Relaxed structures: ZrSn3S8

In ZrSn3S8, every S atom was replaced by Se or Te. Each began in the structure of ZrSn3S8, and the atoms and the lattice relaxed within its symmetry.

ZrSn3S8 (R-3m), relaxed in PBEsol:
{"group": "R-3m", "cell": {"a": 7.33, "c": 17.909}, "sites": [["S", "6c", 0, 0, 0.2523], ["S", "18h", 0.0034, 0.5017, 0.2502], ["Sn", "9e", 0, 0.5, 0], ["Zr", "3b", 0, 0, 0.5]]}

ZrSn3Se8 (R-3m), held on the lattice of ZrSn3S8, relaxed in PBEsol:
{"group": "R-3m", "cell": {"a": 7.33, "c": 17.912}, "sites": [["Se", "6c", 0, 0, 0.2428], ["Se", "18h", 0.0212, 0.5106, 0.7545], ["Sn", "9e", 0, 0.5, 0], ["Zr", "3b", 0, 0, 0.5]]}
